Relaxed structures: K2PdCl4

In K2PdCl4, every Cl atom was replaced by F or Br. Each began in the structure of K2PdCl4, and the atoms and the lattice relaxed within its symmetry.

K2PdF4 (P4/mmm), relaxed in PBEsol (VASP):
{"group": "P4/mmm", "cell": {"a": 6.055, "c": 3.451}, "sites": [["F", "4j", 0.2291, 0.2291, 0], ["K", "2e", 0, 0.5, 0.5], ["Pd", "1a", 0, 0, 0]]}

K2PdBr4 (P4/mmm), held on the lattice of K2PdCl4, relaxed in PBEsol (VASP):
{"group": "P4/mmm", "cell": {"a": 6.988, "c": 4.094}, "sites": [["Br", "4j", 0.2447, 0.2447, 0], ["K", "2e", 0, 0.5, 0.5], ["Pd", "1a", 0, 0, 0]]}
